Tetragonal Zr2Ti2BiSb from first principles

The starting structure is a calculated one from the Open Quantum Materials Database.

Method
We optimised the atoms and lattice with plane-wave r2SCAN in VASP, keeping the symmetry. We then ran HLE17 (VASP) on the result. For comparison we relaxed it with PBEsol (VASP) and the machine-learned potential PET-MAD-S 1.6.

Computing times, on virtual CPUs of a shared Intel Xeon server
Method | k-points | One run
r2SCAN (VASP) | 9×9×9 | 1.9 min on 4 CPUs
PBEsol (VASP) | 9×9×9 | 2.9 min on 1 CPU
HLE17 (VASP) | 9×9×9 | 55 min on 1 CPU
PET-MAD-S 1.6 | n/a | under 1 s on 1 CPU
One run is the wall time to compute the 6-atom cell from scratch, at fixed geometry with those k-points, plus any analysis of its bands, orbitals and charges, which differs between methods.

HLE17 is the meta-GGA TPSS with its exchange raised by a quarter and its correlation halved, for band gaps. The density of states is a broadened average over interpolated bands, and can be 20% or more from the value at the Fermi level itself.

Structure
The crystal is tetragonal (I4mm). Its primitive cell in POSCAR format:
Zr2Ti2BiSb
1.0
0 -4.0142 0
-4.0142 0 0
2.0071 -2.0071 -7.8952
Ti Zr Sb Bi
2 2 1 1
Direct
0.6733 0.8267 0.6533
0.1733 0.3267 0.6533
0.9997 0.0003 0.0006
0.3586 0.6414 0.2828
0.546 0.454 0.908
0.8068 0.1932 0.3864

Properties
Property | r2SCAN | PBEsol | PET-MAD-S 1.6 | HLE17
Formation energy (eV/atom) | −0.545 | −0.525 | −0.533 | n/a
Volume per atom (Å³) | 21.20 | 20.57 | 21.26 | n/a
Bulk modulus (GPa) | n/a | 120 | 100 | n/a
Density of states at E_F (states/eV per atom) | 0.62 | 0.64 | n/a | 0.79
Shear modulus (GPa) | n/a | 43 | 34 | n/a
Debye temperature from elasticity (K) | n/a | 279 | 249 | n/a
Highest phonon at Γ (cm⁻¹) | n/a | 294 | 277 | n/a

It has no band gap in r2SCAN, and the states at the Fermi level are mainly Ti d and Zr d.

Stability
At 0 K, PBEsol finds no imaginary vibration at the zone centre.